Relaxed structures from a DFT study of Ag on Pb's site in PbZrO3 (Pbam)

They can include metastable forms and reference structures, such as a clean host or a free molecule. Learned potentials proposed many of the starting structures, and made any amorphous part.

A periodic cell (1 Ag, 48 O, 15 Pb and 16 Zr atoms, charge -2, atomic moments summing to 0.6 μB), relaxed in r2SCAN:
80
Lattice="-5.9157 0 8.2202 5.9157 0 8.2202 0 11.8259 0" pbc="T T T"
O 0.059 2.93 1.676
O -0.182 8.986 1.87
Zr -1.417 7.394 2.048
Zr -1.476 1.475 2.087
Zr 1.411 4.419 2.069
O 0.031 5.943 2.192
O -0.017 11.797 2.323
Ag 1.575 1.395 4.111
O -1.559 1.796 4.108
O 1.622 4.124 4.107
Pb -1.836 4.471 4.102
Pb 1.781 7.404 4.113
O -1.645 7.746 4.109
O 1.331 9.979 4.106
Pb -1.108 10.415 4.103
O -2.915 5.856 5.777
O 3.002 5.869 5.792
O -0.017 11.798 5.891
O 0.038 5.951 6.023
Zr -1.478 1.473 6.128
Zr 4.327 1.458 6.12
Zr 1.41 4.417 6.146
Zr 1.53 10.386 6.149
O -2.904 11.781 6.103
Zr -1.416 7.394 6.167
Zr -4.374 10.375 6.172
O 3.15 11.613 6.174
O -3.194 8.684 6.347
O 2.695 8.66 6.352
O -0.183 8.989 6.351
O 0.055 2.932 6.535
O -2.85 3.029 6.476
O 3.089 3.055 6.477
O 4.723 1.115 8.179
Pb -4.735 1.564 8.157
Pb -1.753 4.333 8.195
Pb 4.167 4.331 8.236
O -4.17 4.828 8.216
O 1.748 4.826 8.216
O -1.792 7.106 8.216
O 4.124 7.105 8.218
Pb -4.192 7.444 8.242
Pb 1.719 7.443 8.194
Pb -1.245 10.408 8.206
Pb 4.668 10.412 8.232
O -4.736 10.601 8.213
O 1.182 10.609 8.219
O -1.189 1.115 8.257
Pb 1.175 1.559 8.277
O 0.119 2.882 9.995
O 3.073 3.038 9.966
O -2.827 3.054 9.952
O -3.215 8.666 10.079
O 2.728 8.689 10.082
O -0.237 9.058 10.11
Zr -1.591 1.458 10.315
Zr 1.408 4.463 10.262
Zr -1.44 7.401 10.262
Zr -4.385 10.384 10.282
Zr 1.542 10.373 10.262
O -2.772 11.618 10.258
O 3.01 11.784 10.334
O 0.027 5.967 10.428
O 0.082 0.07 10.618
O -2.914 5.869 10.638
O 2.995 5.862 10.66
Pb 1.191 1.445 12.323
O -1.198 1.846 12.327
O 1.624 4.068 12.326
Pb -1.824 4.517 12.327
Pb 1.824 7.437 12.332
O -1.655 7.749 12.327
O 1.359 10.021 12.327
Pb -1.123 10.305 12.331
O 0.082 0.07 14.035
O 0.031 5.97 14.224
Zr 1.409 4.46 14.389
Zr -1.439 7.401 14.393
O -0.242 9.062 14.537
O 0.114 2.885 14.667

A periodic cell (1 Ag, 48 O, 15 Pb and 16 Zr atoms, atomic moments summing to 0.9 μB), relaxed in r2SCAN:
80
Lattice="-5.9157 0 8.2202 5.9157 0 8.2202 0 11.8259 0" pbc="T T T"
O -0.055 8.856 1.711
O 0.237 2.748 1.959
Zr -1.395 7.388 2.046
O -0.052 5.821 2.208
O -0.21 11.6 2.208
O -1.443 1.458 4.105
Ag 0.55 2.316 4.105
O 1.756 4.066 4.105
Pb -1.843 4.567 4.102
Pb 1.816 7.419 4.113
O -1.607 7.708 4.106
O 1.249 10.043 4.106
Pb -1.166 10.514 4.107
O -2.975 5.909 5.75
O 2.913 5.948 5.773
O 2.929 0.041 6.041
O -0.04 5.832 6.001
O -0.203 11.606 6.003
Zr 4.349 1.49 6.137
Zr 1.542 10.408 6.136
O -3.09 0.104 6.172
Zr -1.55 1.44 6.214
O 0.231 2.754 6.247
Zr 1.486 4.476 6.197
Zr -1.393 7.387 6.167
Zr -4.406 10.356 6.158
O -2.748 3.103 6.394
O 3.201 3.158 6.429
O -3.074 8.783 6.404
O 2.799 8.768 6.387
O -0.061 8.862 6.504
Pb -4.65 1.458 8.149
Pb -1.179 10.332 8.103
O -1.158 1.217 8.244
O 4.755 1.211 8.189
Pb -1.71 4.401 8.172
O -4.143 4.754 8.21
O 1.77 4.756 8.223
O -1.778 7.006 8.218
O 4.138 7.008 8.214
Pb -4.183 7.535 8.244
Pb 1.731 7.536 8.191
O -4.716 10.707 8.213
O 1.202 10.71 8.218
Pb 1.269 1.456 8.28
Pb 4.206 4.402 8.257
Pb 4.736 10.33 8.33
O 3.176 3.11 10.041
O -2.705 3.167 10.011
O -3.108 8.775 10.04
O 2.848 8.79 10.026
O -0.095 8.925 9.992
O 0.255 2.753 10.097
Zr 4.365 1.439 10.217
Zr -4.432 4.477 10.235
O 2.816 0.113 10.262
Zr -1.568 1.487 10.294
Zr 1.409 4.441 10.272
Zr -1.413 7.405 10.263
Zr -4.375 10.406 10.296
Zr 1.509 10.355 10.274
O -2.996 0.048 10.388
O -0.071 5.839 10.424
O 2.935 5.913 10.685
O -3.01 5.954 10.658
O -0.076 11.768 10.652
Pb 1.162 1.527 12.319
O -1.31 1.86 12.326
O 1.614 4.067 12.326
Pb -1.719 4.479 12.316
Pb 1.827 7.429 12.334
O -1.623 7.733 12.326
O 1.35 10.014 12.326
Pb -1.181 10.425 12.333
O -0.071 11.772 14.002
O -0.059 5.85 14.227
Zr 1.409 4.439 14.379
Zr -1.412 7.402 14.39
O 0.245 2.761 14.562
O -0.102 8.932 14.653

A periodic cell (1 Ag, 48 O, 15 Pb and 16 Zr atoms, atomic moments summing to 0.9 μB), relaxed in r2SCAN:
80
Lattice="-5.9157 0 8.2202 5.9157 0 8.2202 0 11.8259 0" pbc="T T T"
O 0.075 2.915 1.688
O -0.197 9.005 1.883
Zr -1.487 1.461 2.104
Zr 1.42 4.42 2.059
Zr -1.42 7.385 2.055
O 0.013 5.907 2.247
O -0.002 0.008 2.388
O -1.576 1.837 4.124
O 1.641 3.844 4.117
Pb -1.821 4.489 4.088
Pb 1.778 7.455 4.082
O -1.652 7.743 4.115
O 1.334 9.976 4.114
Pb -1.117 10.386 4.087
Ag 1.039 1.799 4.594
O 0.129 0.166 5.684
O 2.995 5.855 5.729
O -2.895 5.85 5.81
O 0.061 5.986 5.986
O -2.846 11.708 6.094
O 3.074 11.717 6.055
Zr -1.591 1.468 6.167
Zr 4.377 1.468 6.16
Zr 1.468 4.513 6.19
Zr -1.419 7.407 6.166
Zr -4.386 10.364 6.176
Zr 1.543 10.376 6.151
O -0.266 9.11 6.349
O 0.104 2.902 6.402
O -3.225 8.655 6.354
O 2.696 8.689 6.373
O -2.869 3.018 6.5
O 3.067 3.02 6.481
O -1.151 1.121 8.212
O 4.72 1.094 8.209
Pb -4.751 1.546 8.203
Pb -1.773 4.384 8.199
O -4.147 4.817 8.239
O 1.721 4.811 8.214
O -1.795 7.07 8.225
O 4.129 7.097 8.215
Pb -4.194 7.462 8.245
Pb 4.681 10.363 8.249
O -4.747 10.602 8.223
O 1.156 10.677 8.203
Pb 1.235 1.522 8.286
Pb 4.204 4.3 8.256
Pb 1.738 7.475 8.253
Pb -1.253 10.33 8.283
O -2.777 3.085 9.985
O 3.102 3.061 9.972
O 0.188 2.812 10.065
O -3.182 8.704 10.071
O 2.763 8.726 10.05
O -0.186 8.988 10.052
Zr -1.557 1.455 10.276
Zr 1.42 4.46 10.275
Zr -1.442 7.389 10.289
Zr -4.392 10.408 10.301
Zr 1.531 10.364 10.275
O -2.878 11.752 10.335
O 2.955 0.002 10.36
O -0.049 5.883 10.439
O 0.032 0.026 10.612
O 2.966 5.889 10.649
O -2.968 5.867 10.707
Pb 1.169 1.467 12.253
O -1.346 1.817 12.324
O 1.623 4.07 12.341
Pb -1.764 4.455 12.261
O -1.651 7.778 12.332
O 1.343 10.009 12.328
Pb 1.812 7.43 12.38
Pb -1.153 10.336 12.4
O 0.089 0.071 14.035
O 0.049 5.987 14.231
Zr 1.409 4.463 14.385
Zr -1.437 7.386 14.387
O -0.264 9.068 14.535
O 0.102 2.904 14.697

A periodic cell (1 Ag, 48 O, 15 Pb and 16 Zr atoms, atomic moments summing to 0.9 μB), relaxed in r2SCAN:
80
Lattice="-5.9157 0 8.2202 5.9157 0 8.2202 0 11.8259 0" pbc="T T T"
O 0.178 2.851 1.822
O -0.208 9.078 1.864
Zr -1.402 7.41 2.067
O 0.032 5.933 2.237
O 0.106 0.132 2.543
Ag 1.051 1.747 3.652
O -1.573 1.852 4.098
O 1.662 3.829 4.106
Pb -1.796 4.481 4.067
O -1.625 7.749 4.117
O 1.361 9.964 4.117
Pb 1.803 7.449 4.19
Pb -1.096 10.387 4.19
O 3.022 5.831 5.746
O 0.108 0.101 5.778
O -2.878 5.859 5.803
O 0.104 5.972 5.976
Zr -1.465 1.475 6.114
Zr 1.556 10.43 6.142
O -2.829 11.731 6.092
O 3.141 11.69 6.085
Zr 4.401 1.468 6.163
Zr 1.453 4.411 6.152
Zr -1.385 7.375 6.172
Zr -4.349 10.379 6.179
O -0.23 9.073 6.331
O -3.184 8.674 6.364
O 2.714 8.677 6.356
O -2.831 3.021 6.495
O 0.065 2.952 6.535
O 3.105 3.025 6.495
O -1.16 1.102 8.234
O 4.781 1.109 8.233
Pb -4.673 1.524 8.153
Pb 1.2 1.541 8.225
Pb -1.696 4.319 8.171
Pb 4.171 4.372 8.213
O -4.158 4.813 8.234
O 1.785 4.814 8.203
O -1.766 7.098 8.225
O 4.152 7.091 8.215
Pb -4.154 7.459 8.209
Pb 1.754 7.459 8.217
Pb 4.684 10.313 8.18
Pb -1.213 10.35 8.216
O 1.187 10.636 8.209
O -4.735 10.663 8.239
O 0.191 2.845 10.023
O -2.76 3.079 9.997
O 3.13 3.076 9.97
O 2.768 8.709 10.05
O -3.15 8.727 10.052
O -0.181 9.009 10.082
Zr -1.528 1.451 10.28
Zr 4.343 1.458 10.273
Zr -4.435 4.508 10.257
Zr 1.432 4.476 10.266
Zr -1.417 7.396 10.286
Zr 1.539 10.343 10.272
Zr -4.355 10.362 10.306
O -0.007 5.911 10.44
O -2.906 11.791 10.392
O 3.006 11.777 10.358
O 0.062 0.03 10.634
O 2.998 5.896 10.637
O -2.937 5.883 10.719
Pb 1.187 1.466 12.294
O -1.311 1.823 12.339
O 1.653 4.075 12.324
Pb -1.738 4.447 12.29
O -1.622 7.778 12.335
O 1.37 10.011 12.341
Pb 1.836 7.421 12.382
Pb -1.126 10.336 12.382
O 0.116 0.071 14.046
O 0.071 5.97 14.229
Zr 1.451 4.445 14.383
Zr -1.41 7.369 14.375
O -0.22 9.048 14.566
O 0.146 2.882 14.658

A periodic cell (1 Ag, 48 O, 15 Pb and 16 Zr atoms, charge -1), relaxed in r2SCAN:
80
Lattice="-5.9157 0 8.2202 5.9157 0 8.2202 0 11.8259 0" pbc="T T T"
O 0.111 2.892 1.702
O -0.185 9.011 1.817
Zr 1.428 4.431 2.051
Zr -1.409 7.389 2.053
O 0.018 5.92 2.222
O -0.004 0.01 2.425
Ag 1.341 1.565 3.825
O -1.531 1.828 4.103
O 1.659 3.929 4.098
Pb -1.821 4.437 4.088
Pb 1.796 7.388 4.129
O -1.629 7.751 4.106
O 1.302 9.963 4.106
Pb -1.129 10.447 4.099
O -2.939 5.891 5.779
O 2.97 5.88 5.753
O -0.04 11.782 5.845
O 0.031 5.91 5.975
O 3.025 11.76 6.016
O -2.957 0.005 6.062
Zr -1.481 1.469 6.121
Zr 1.431 4.398 6.137
Zr 1.534 10.396 6.131
Zr 4.365 1.459 6.152
Zr -1.402 7.37 6.154
Zr -4.365 10.37 6.165
O -2.802 3.068 6.448
O -3.146 8.721 6.383
O 2.743 8.71 6.368
O -0.164 8.97 6.417
O 0.096 2.889 6.514
O 3.118 3.058 6.458
O -1.185 1.116 8.24
O 4.743 1.101 8.195
Pb -4.702 1.539 8.168
Pb 1.201 1.541 8.241
Pb -1.726 4.334 8.181
Pb 4.176 4.356 8.232
O -4.156 4.797 8.222
O 1.758 4.791 8.2
O -1.782 7.065 8.214
O 4.14 7.076 8.213
Pb -4.157 7.459 8.222
Pb 1.742 7.464 8.197
Pb -1.191 10.326 8.168
Pb 4.699 10.331 8.218
O -4.737 10.668 8.221
O 1.193 10.659 8.209
O 0.176 2.838 10.021
O -2.779 3.081 9.995
O 3.125 3.083 9.986
O -3.155 8.741 10.044
O 2.768 8.724 10.048
O -0.186 9.008 10.045
Zr -1.542 1.456 10.279
Zr 4.419 1.475 10.292
Zr 1.423 4.459 10.255
Zr -1.427 7.394 10.269
Zr -4.385 10.383 10.292
Zr 1.544 10.367 10.265
O -0.002 5.923 10.427
O 2.971 11.823 10.366
O -2.955 0.002 10.455
O 0.021 0.015 10.643
O 2.972 5.902 10.646
O -2.963 5.903 10.676
Pb 1.187 1.469 12.33
O -1.323 1.845 12.329
O 1.638 4.068 12.321
Pb -1.802 4.459 12.3
Pb 1.826 7.401 12.326
O -1.628 7.757 12.325
O 1.351 10.002 12.326
Pb -1.131 10.358 12.336
O 0.028 0.017 14.004
O 0.016 5.933 14.228
Zr 1.429 4.451 14.384
Zr -1.424 7.383 14.378
O 0.174 2.833 14.623
O -0.2 9.021 14.589

A periodic cell (1 Ag, 48 O, 15 Pb and 16 Zr atoms, charge -2, atomic moments summing to 0.6 μB), relaxed in r2SCAN:
80
Lattice="-5.9157 0 8.2202 5.9157 0 8.2202 0 11.8259 0" pbc="T T T"
O 0.066 2.883 1.684
O -0.155 8.922 1.866
Zr -1.43 7.382 2.043
Zr -1.484 1.471 2.076
Zr 1.394 4.403 2.067
O -0.028 5.881 2.207
O -0.09 11.704 2.25
Ag 1.583 1.465 4.148
O -1.561 1.694 4.102
O 1.606 4.077 4.101
Pb -1.855 4.494 4.09
Pb 1.764 7.379 4.11
O -1.67 7.718 4.103
O 1.315 9.982 4.101
Pb -1.118 10.428 4.099
O -2.94 5.837 5.765
O 2.974 5.85 5.777
O 0 5.901 6
O -0.093 11.703 5.969
Zr 4.322 1.445 6.117
Zr -1.491 1.48 6.125
Zr 1.4 4.4 6.137
Zr 1.539 10.373 6.137
Zr -1.427 7.373 6.16
Zr -4.395 10.366 6.176
O 3.144 11.6 6.172
O -2.916 11.764 6.167
O 2.684 8.643 6.341
O -3.191 8.674 6.349
O -0.168 8.934 6.343
O 0.057 2.892 6.516
O -2.866 3.004 6.474
O 3.077 3.035 6.48
Pb -4.732 1.547 8.146
Pb -1.247 10.458 8.08
O 4.718 1.103 8.169
Pb -1.774 4.338 8.197
Pb 4.148 4.329 8.226
O -4.187 4.8 8.211
O 1.733 4.807 8.212
O -1.806 7.068 8.209
O 4.111 7.07 8.211
Pb -4.201 7.455 8.235
Pb 1.709 7.458 8.193
O -4.744 10.557 8.213
O 1.186 10.562 8.205
O -1.196 1.117 8.256
Pb 1.185 1.542 8.284
Pb 4.651 10.458 8.325
O 0.12 2.854 9.994
O -2.831 3.042 9.957
O 3.065 3.019 9.965
O -3.216 8.658 10.068
O 2.739 8.686 10.07
O -0.207 9.005 10.145
Zr 1.517 10.361 10.249
Zr -1.595 1.438 10.308
Zr 1.388 4.454 10.262
Zr -1.453 7.405 10.25
Zr -4.383 10.37 10.28
O -2.815 11.642 10.259
O 2.992 11.774 10.261
O -0.027 5.918 10.425
O 0.075 0.055 10.602
O -2.952 5.857 10.637
O 2.966 5.848 10.662
Pb 1.169 1.446 12.318
O -1.219 1.827 12.322
O 1.596 4.042 12.321
Pb -1.826 4.528 12.307
Pb 1.812 7.45 12.333
O -1.692 7.726 12.321
O 1.384 10.026 12.322
Pb -1.117 10.275 12.339
O 0.074 0.05 14.027
O -0.009 5.932 14.22
Zr 1.389 4.447 14.378
Zr -1.455 7.393 14.391
O -0.232 9.022 14.478
O 0.114 2.854 14.653

A periodic cell (1 Ag, 48 O, 15 Pb and 16 Zr atoms, charge -3), relaxed in r2SCAN:
80
Lattice="-5.9157 0 8.2202 5.9157 0 8.2202 0 11.8259 0" pbc="T T T"
O 0.071 2.899 1.685
Zr -1.404 7.4 2.029
O -0.119 8.929 1.956
Zr -1.468 1.482 2.087
Zr 1.402 4.403 2.072
O -0.009 5.9 2.209
O -0.054 11.761 2.289
Pb -1.143 10.367 4.006
O -1.522 1.765 4.11
O 1.635 4.109 4.109
Pb -1.847 4.472 4.106
Pb 1.754 7.434 4.127
O -1.65 7.756 4.112
O 1.324 9.978 4.092
Ag 1.626 1.324 4.612
O -2.949 5.896 5.767
O 2.983 5.903 5.756
O 0.025 5.932 5.999
O -0.292 11.577 6.012
Zr 4.214 1.409 6.071
Zr -1.511 1.491 6.124
Zr 1.57 10.505 6.077
O -3.028 0.075 6.168
Zr 1.415 4.413 6.152
Zr -1.4 7.397 6.153
Zr -4.381 10.387 6.168
O 2.693 8.669 6.31
O 3.467 11.29 6.287
O -3.112 8.772 6.392
O -0.085 8.907 6.403
O 0.028 2.958 6.534
O -2.864 3.056 6.46
O 3.146 3.151 6.52
Pb -1.203 10.426 8.011
Pb -4.781 1.539 8.059
Pb 1.678 7.549 8.134
O 4.66 1.125 8.16
O -1.184 1.167 8.24
Pb -1.753 4.326 8.206
Pb 4.196 4.329 8.236
O -4.197 4.82 8.213
O 1.74 4.853 8.215
O -1.791 7.074 8.206
O 4.16 7.139 8.202
Pb -4.156 7.47 8.247
O -4.76 10.58 8.207
O 1.246 10.668 8.172
Pb 1.194 1.562 8.288
Pb 4.589 10.462 8.25
O 0.093 2.939 9.978
O -2.83 3.058 9.988
O 3.088 3.069 9.98
O -3.176 8.702 10.039
O -0.148 9.004 10.048
O 2.762 8.726 10.073
Zr 1.405 4.476 10.244
Zr 1.515 10.389 10.248
Zr -1.577 1.452 10.287
Zr -1.424 7.431 10.251
Zr -4.378 10.404 10.26
O -2.851 11.72 10.269
O 3.007 11.8 10.296
O 0.021 5.975 10.458
O 0.098 0.111 10.553
O -2.933 5.885 10.621
O 2.974 5.904 10.695
Pb 1.173 1.457 12.346
O -1.205 1.833 12.312
O 1.621 4.089 12.323
Pb -1.822 4.522 12.304
Pb 1.821 7.428 12.272
O -1.668 7.779 12.304
O 1.394 10.089 12.315
Pb -1.143 10.281 12.453
O 0.088 0.108 14.017
O -0.005 5.962 14.194
Zr 1.381 4.468 14.386
Zr -1.455 7.411 14.383
O -0.23 9.075 14.441
O 0.085 2.889 14.629

A periodic cell (1 Ag, 96 O, 31 Pb and 32 Zr atoms, charge -1), relaxed in r2SCAN:
160
Lattice="0 11.8259 -8.2202 0 -11.8259 -8.2202 -11.8314 0 -8.2202" pbc="T T T"
Zr -10.295 -1.438 -22.583
O -8.809 -0.053 -22.476
O -11.821 0.013 -22.232
O -10.51 -1.875 -20.55
Ag -10.635 1.539 -20.55
O -10.182 3.93 -20.551
O -11.82 0.014 -18.869
O -5.896 0.004 -18.887
O -11.824 -5.909 -18.655
O -11.804 5.909 -18.677
O -8.808 -0.054 -18.628
Zr -10.412 -7.382 -18.495
Zr -10.296 -1.439 -18.518
Zr -7.454 1.463 -18.5
Zr -10.408 4.403 -18.513
O -9.084 -3.111 -18.262
O -6.123 -2.816 -18.258
O -11.645 -9.013 -18.243
O -5.731 2.819 -18.249
O -8.701 3.066 -18.21
O -11.73 2.882 -18.139
Pb -10.098 -4.38 -16.456
O -1.185 1.094 -16.461
Pb -10.636 -10.303 -16.439
Pb -7.669 -7.452 -16.447
O -10.053 -7.054 -16.436
O -7.704 -4.78 -16.439
Pb -7.138 -1.53 -16.445
O -10.653 -1.161 -16.443
O -4.742 -1.156 -16.448
O -7.086 1.119 -16.438
Pb -10.636 1.524 -16.445
Pb -4.693 1.523 -16.437
Pb -7.669 4.374 -16.436
O -10.053 4.772 -16.445
O -7.704 7.047 -16.442
Pb -10.098 7.446 -16.424
O -11.727 -8.946 -14.742
O -8.697 -8.756 -14.669
O -2.788 3.081 -14.679
O -9.077 -3.118 -14.627
O -3.154 -3.108 -14.629
O -6.115 -2.827 -14.616
O -11.642 2.812 -14.638
O -5.727 2.812 -14.631
O -8.683 3.083 -14.632
O -9.082 8.716 -14.619
Zr -7.453 -10.363 -14.382
Zr -10.408 -7.423 -14.368
Zr -4.493 -7.384 -14.386
Zr -7.343 -4.454 -14.382
Zr -10.295 -1.477 -14.386
Zr -4.375 -1.472 -14.389
Zr -7.446 1.455 -14.379
Zr -1.504 1.464 -14.355
Zr -10.411 4.444 -14.387
Zr -4.493 4.438 -14.392
Zr -7.343 7.374 -14.383
O -2.954 -0.015 -14.276
O -11.805 -5.918 -14.205
O -5.918 -5.918 -14.226
O -8.865 -0.018 -14.238
O -11.824 5.916 -14.227
O -5.913 5.912 -14.232
O -8.87 -5.946 -13.977
O -2.958 -5.918 -14.001
O -11.822 -0.006 -13.998
O -5.908 -0.008 -14.011
O -8.867 5.897 -14.01
O -2.947 5.891 -14.01
Pb -4.753 -10.37 -12.331
O -7.246 -9.998 -12.331
O -4.28 -7.753 -12.33
Pb -7.713 -7.385 -12.333
Pb -1.81 -7.383 -12.331
Pb -10.039 -4.451 -12.33
Pb -4.111 -4.447 -12.33
O -7.554 -4.08 -12.331
O -1.637 -4.078 -12.33
O -10.495 -1.846 -12.33
O -4.578 -1.832 -12.33
Pb -7.057 -1.48 -12.33
Pb -1.127 -1.413 -12.331
Pb -10.68 1.459 -12.331
Pb -4.721 1.46 -12.331
O -7.248 1.826 -12.331
O -1.56 1.837 -12.331
O -10.203 4.066 -12.331
O -4.272 4.055 -12.331
Pb -7.726 4.434 -12.331
Pb -1.81 4.416 -12.331
Pb -10.039 7.393 -12.331
Pb -4.106 7.37 -12.33
O -7.553 7.742 -12.331
O -4.591 9.965 -12.33
Pb -7.082 10.358 -12.33
O -8.87 -5.948 -10.684
O -2.957 -5.919 -10.661
O -11.822 -0.005 -10.664
O -8.867 5.896 -10.651
O -2.946 5.89 -10.651
O -5.909 -0.007 -10.65
O -5.917 -5.916 -10.434
O -8.866 -0.018 -10.422
O -2.956 -0.015 -10.385
O -5.913 5.913 -10.429
Zr -1.539 -10.374 -10.277
Zr -4.494 -7.384 -10.275
Zr -7.344 -4.454 -10.279
Zr -1.421 -4.444 -10.279
Zr -10.296 -1.477 -10.275
Zr -4.376 -1.472 -10.271
Zr -7.447 1.455 -10.282
Zr -1.505 1.464 -10.307
Zr -4.493 4.438 -10.269
Zr -7.343 7.374 -10.278
Zr -1.41 7.36 -10.28
Zr -4.381 10.343 -10.282
O -2.774 -8.75 -10.024
O -9.08 -3.12 -10.035
O -3.157 -3.11 -10.033
O -6.118 -2.826 -10.045
O -0.196 -2.818 -10.037
O -5.729 2.812 -10.031
O -8.686 3.081 -10.029
O -2.791 3.079 -9.981
O -3.16 8.706 -10.047
O -0.199 9.004 -10.048
Pb -1.729 -7.474 -8.205
O -4.154 -7.043 -8.225
O -1.773 -4.766 -8.217
Pb -4.166 -4.394 -8.22
Pb -7.138 -1.53 -8.215
Pb -1.216 -1.528 -8.231
O -10.654 -1.162 -8.218
O -4.742 -1.155 -8.213
O -7.085 1.121 -8.223
O -1.185 1.095 -8.201
Pb -4.693 1.523 -8.226
Pb -1.729 4.352 -8.237
O -4.155 4.783 -8.216
O -1.773 7.06 -8.224
Pb -4.166 7.432 -8.22
Pb -1.216 10.298 -8.209
O -3.156 -3.117 -6.395
O -6.12 -2.817 -6.404
O -0.196 -2.823 -6.394
O -5.729 2.818 -6.41
O -2.772 3.078 -6.416
O -0.194 9.007 -6.403
Zr -1.409 -4.465 -6.162
Zr -4.381 -1.483 -6.158
Zr -1.539 1.452 -6.164
Zr -1.42 7.383 -6.161
O -2.953 -0.021 -5.995
O -5.896 0.003 -5.773
O -1.635 -4.088 -4.111
Pb -1.153 -1.49 -4.111
O -1.317 1.834 -4.111
O -2.952 -0.023 -2.226

A periodic cell (96 O, 32 Pb and 32 Zr atoms), relaxed in r2SCAN:
160
Lattice="0 11.8259 -8.2202 0 -11.8259 -8.2202 -11.8314 0 -8.2202" pbc="T T T"
O -8.873 -0.001 -22.452
O -10.506 -1.839 -20.55
Pb -10.677 1.469 -20.55
O -10.198 4.074 -20.55
O -5.916 0 -18.877
O -8.874 -0.001 -18.649
Zr -10.41 -7.38 -18.497
Zr -10.296 -1.467 -18.497
Zr -7.452 1.466 -18.498
Zr -10.41 4.446 -18.497
O -11.637 -9.011 -18.251
O -9.071 -3.1 -18.251
O -6.112 -2.814 -18.251
O -11.637 2.815 -18.251
O -5.722 2.815 -18.251
O -8.68 3.097 -18.25
Pb -10.617 -10.296 -16.441
Pb -7.66 -7.444 -16.441
O -10.049 -7.051 -16.44
O -7.698 -4.775 -16.44
Pb -10.088 -4.383 -16.439
Pb -7.13 -1.531 -16.439
O -10.656 -1.139 -16.44
O -4.74 -1.137 -16.44
O -7.092 1.137 -16.441
O -1.176 1.139 -16.441
Pb -10.617 1.53 -16.441
Pb -4.702 1.531 -16.441
Pb -7.66 4.382 -16.441
O -10.049 4.775 -16.44
O -7.698 7.051 -16.44
Pb -10.088 7.444 -16.44
O -11.634 -9.012 -14.63
O -8.677 -8.727 -14.629
O -9.068 -3.098 -14.631
O -3.152 -3.097 -14.631
O -6.109 -2.815 -14.63
O -11.634 2.814 -14.63
O -5.719 2.814 -14.63
O -8.677 3.099 -14.629
O -2.76 3.1 -14.63
O -9.068 8.727 -14.631
Zr -7.451 -10.36 -14.384
Zr -10.409 -7.38 -14.383
Zr -4.494 -7.379 -14.384
Zr -7.337 -4.446 -14.383
Zr -10.295 -1.467 -14.383
Zr -4.379 -1.466 -14.383
Zr -7.451 1.466 -14.384
Zr -1.535 1.467 -14.384
Zr -10.409 4.446 -14.383
Zr -4.494 4.446 -14.384
Zr -7.337 7.38 -14.383
Zr -10.295 10.359 -14.383
O -5.915 -5.913 -14.233
O -8.873 -0.001 -14.232
O -2.958 0.001 -14.232
O -5.915 5.913 -14.232
O -8.873 -5.913 -14.004
O -2.958 -5.912 -14.004
O -5.915 0 -14.004
O 0 0 -14.005
O -8.873 5.913 -14.004
O -2.958 5.914 -14.004
Pb -4.761 -10.357 -12.33
O -7.242 -9.988 -12.33
O -4.283 -7.751 -12.33
Pb -7.718 -7.382 -12.33
Pb -1.803 -7.38 -12.33
Pb -10.028 -4.445 -12.33
Pb -4.113 -4.444 -12.33
O -7.548 -4.074 -12.33
O -1.633 -4.074 -12.33
O -10.506 -1.839 -12.33
O -4.59 -1.838 -12.33
Pb -7.07 -1.468 -12.331
Pb -1.155 -1.468 -12.33
Pb -10.676 1.469 -12.33
Pb -4.761 1.468 -12.33
O -7.242 1.838 -12.33
O -1.325 1.839 -12.33
O -10.198 4.074 -12.33
O -4.283 4.074 -12.33
Pb -7.718 4.444 -12.33
Pb -1.803 4.445 -12.33
Pb -10.028 7.38 -12.33
Pb -4.113 7.382 -12.33
O -7.548 7.752 -12.33
O -4.59 9.988 -12.33
Pb -7.07 10.357 -12.33
O -8.873 -5.914 -10.656
O -2.958 -5.913 -10.656
O -5.916 0 -10.656
O 0 0 -10.656
O -8.873 5.912 -10.656
O -2.958 5.913 -10.656
O -5.916 -5.913 -10.428
O 0 -5.913 -10.43
O -8.874 -0.001 -10.429
O -2.959 0.001 -10.429
O -5.916 5.913 -10.428
O 0 5.913 -10.43
Zr -1.536 -10.359 -10.277
Zr -4.494 -7.379 -10.277
Zr -7.338 -4.446 -10.277
Zr -1.422 -4.446 -10.277
Zr -10.296 -1.467 -10.277
Zr -4.38 -1.466 -10.277
Zr -7.452 1.466 -10.277
Zr -1.536 1.467 -10.277
Zr -4.494 4.446 -10.277
Zr -7.338 7.379 -10.277
Zr -1.422 7.38 -10.277
Zr -4.38 10.36 -10.277
O -2.763 -8.727 -10.03
O -9.071 -3.1 -10.031
O -3.155 -3.099 -10.031
O -6.112 -2.814 -10.03
O -0.197 -2.814 -10.03
O -5.722 2.815 -10.031
O -8.68 3.097 -10.03
O -2.763 3.099 -10.03
O -3.155 8.727 -10.031
O -0.197 9.012 -10.03
Pb -1.743 -7.443 -8.221
O -4.134 -7.051 -8.22
O -1.782 -4.774 -8.22
Pb -4.172 -4.382 -8.219
Pb -7.13 -1.531 -8.219
Pb -1.215 -1.53 -8.219
O -10.656 -1.139 -8.22
O -4.74 -1.137 -8.22
O -7.092 1.137 -8.22
O -1.176 1.139 -8.22
Pb -4.702 1.531 -8.221
Pb -1.743 4.383 -8.221
O -4.134 4.775 -8.22
O -1.782 7.051 -8.22
Pb -4.172 7.444 -8.219
Pb -1.214 10.296 -8.219
O -3.152 -3.097 -6.411
O -6.109 -2.815 -6.409
O -0.195 -2.815 -6.41
O -5.719 2.814 -6.41
O -2.76 3.1 -6.41
O -0.195 9.011 -6.409
Zr -1.421 -4.446 -6.163
Zr -4.379 -1.466 -6.163
Zr -1.535 1.467 -6.163
Zr -1.422 7.38 -6.163
O 0 -5.913 -6.01
O -2.958 0.001 -6.011
O 0 5.913 -6.01
O -5.915 0 -5.784
O 0 0 -5.785
O -1.633 -4.074 -4.11
Pb -1.155 -1.468 -4.11
O -1.325 1.839 -4.11
O 0 0 -2.436
O -2.959 0.001 -2.209
